Relaxed structures: SrMgCu2Ga2

In SrMgCu2Ga2, one Mg atom in 4 was replaced by Ca, Zn or In. All runs used one cell of 24 atoms, in which the atoms and the lattice relaxed.

SrMgCu2Ga2 (C2/m), relaxed in r2SCAN:
{"group": "C2/m", "cell": {"a": 7.435, "b": 4.292, "c": 7.335, "beta": 90.01}, "sites": [["Cu", "4i", 0.1666, 0.5, 0.6626], ["Ga", "4i", 0.1668, 0.5, 0.3066], ["Mg", "2c", 0, 0, 0.5], ["Sr", "2a", 0, 0, 0]]}

SrMgCu2Ga2 (C2/m), relaxed in PBEsol:
{"group": "C2/m", "cell": {"a": 7.398, "b": 4.271, "c": 7.251, "beta": 90.01}, "sites": [["Cu", "4i", 0.1666, 0.5, 0.6657], ["Ga", "4i", 0.1668, 0.5, 0.3036], ["Mg", "2c", 0, 0, 0.5], ["Sr", "2a", 0, 0, 0]]}

Ca substituting for Mg in SrMgCu2Ga2 (C2/m), 1 in 4, relaxed in r2SCAN:
{"group": "C2/m", "cell": {"a": 14.776, "b": 8.67, "c": 10.532, "beta": 134.54}, "sites": [["Ca", "2a", 0, 0, 0], ["Cu", "4i", 0.2429, 0.5, 0.6593], ["Cu", "4i", 0.246, 0, 0.6667], ["Cu", "8j", 0.0018, 0.2553, 0.8296], ["Ga", "4i", 0.071, 0.5, 0.3333], ["Ga", "4i", 0.0734, 0, 0.3418], ["Ga", "8j", 0.1833, 0.2561, 0.1709], ["Mg", "2b", 0, 0.5, 0], ["Mg", "4f", 0.25, 0.25, 0.5], ["Sr", "4h", 0, 0.2505, 0.5], ["Sr", "4i", 0.2495, 0.5, 0.9998]]}

Ca substituting for Mg in SrMgCu2Ga2 (C2/m), 1 in 4, relaxed in PBEsol:
{"group": "C2/m", "cell": {"a": 14.569, "b": 8.628, "c": 10.433, "beta": 134.28}, "sites": [["Ca", "2a", 0, 0, 0], ["Cu", "4i", 0.078, 0.5, 0.3333], ["Cu", "4i", 0.082, 0, 0.3401], ["Cu", "8j", 0.1735, 0.2549, 0.1701], ["Ga", "4i", 0.2309, 0.5, 0.6592], ["Ga", "4i", 0.2366, 0, 0.6667], ["Ga", "8j", 0.0136, 0.2554, 0.8295], ["Mg", "2b", 0, 0.5, 0], ["Mg", "4f", 0.25, 0.25, 0.5], ["Sr", "4h", 0, 0.2492, 0.5], ["Sr", "4i", 0.2498, 0.5, 0.0004]]}

Zn substituting for Mg in SrMgCu2Ga2 (C2/m), 1 in 4, relaxed in r2SCAN:
{"group": "C2/m", "cell": {"a": 14.663, "b": 8.53, "c": 10.406, "beta": 134.77}, "sites": [["Cu", "4i", 0.2433, 0, 0.3287], ["Cu", "4i", 0.2472, 0.5, 0.3333], ["Cu", "8j", 0.0034, 0.2465, 0.1642], ["Ga", "4i", 0.0675, 0, 0.3311], ["Ga", "4i", 0.0696, 0.5, 0.333], ["Ga", "8j", 0.1807, 0.2485, 0.1656], ["Mg", "2b", 0, 0.5, 0], ["Mg", "4f", 0.25, 0.25, 0.5], ["Sr", "4h", 0, 0.2507, 0.5], ["Sr", "4i", 0.2496, 0, 0.0005], ["Zn", "2a", 0, 0, 0]]}

Zn substituting for Mg in SrMgCu2Ga2 (C2/m), 1 in 4, relaxed in PBEsol:
{"group": "C2/m", "cell": {"a": 14.504, "b": 8.485, "c": 10.323, "beta": 134.61}, "sites": [["Cu", "4i", 0.2444, 0, 0.3288], ["Cu", "4i", 0.2487, 0.5, 0.3333], ["Cu", "8j", 0.0023, 0.2465, 0.1643], ["Ga", "4i", 0.0658, 0, 0.331], ["Ga", "4i", 0.068, 0.5, 0.3331], ["Ga", "8j", 0.1822, 0.2483, 0.1655], ["Mg", "2b", 0, 0.5, 0], ["Mg", "4f", 0.25, 0.25, 0.5], ["Sr", "4h", 0, 0.2508, 0.5], ["Sr", "4i", 0.2497, 0, 0.0005], ["Zn", "2a", 0, 0, 0]]}

In substituting for Mg in SrMgCu2Ga2 (C2/m), 1 in 4, relaxed in r2SCAN:
{"group": "C2/m", "cell": {"a": 14.712, "b": 8.594, "c": 10.464, "beta": 134.67}, "sites": [["Cu", "4i", 0.085, 0, 0.3337], ["Cu", "4i", 0.088, 0.5, 0.3335], ["Cu", "8j", 0.1656, 0.2502, 0.1668], ["Ga", "4i", 0.2308, 0.5, 0.6624], ["Ga", "4i", 0.2361, 0, 0.6669], ["Ga", "8j", 0.0154, 0.2534, 0.8312], ["In", "2a", 0, 0, 0], ["Mg", "2b", 0, 0.5, 0], ["Mg", "4f", 0.25, 0.25, 0.5], ["Sr", "4h", 0, 0.2484, 0.5], ["Sr", "4i", 0.2486, 0, 0.999]]}

In substituting for Mg in SrMgCu2Ga2 (C2/m), 1 in 4, relaxed in PBEsol:
{"group": "C2/m", "cell": {"a": 14.545, "b": 8.545, "c": 10.376, "beta": 134.48}, "sites": [["Cu", "4i", 0.0833, 0, 0.3336], ["Cu", "4i", 0.0868, 0.5, 0.3335], ["Cu", "8j", 0.1674, 0.25, 0.1668], ["Ga", "4i", 0.2291, 0.5, 0.6628], ["Ga", "4i", 0.2346, 0, 0.6669], ["Ga", "8j", 0.0172, 0.2531, 0.8314], ["In", "2a", 0, 0, 0], ["Mg", "2b", 0, 0.5, 0], ["Mg", "4f", 0.25, 0.25, 0.5], ["Sr", "4h", 0, 0.2482, 0.5], ["Sr", "4i", 0.2485, 0, 0.9988]]}
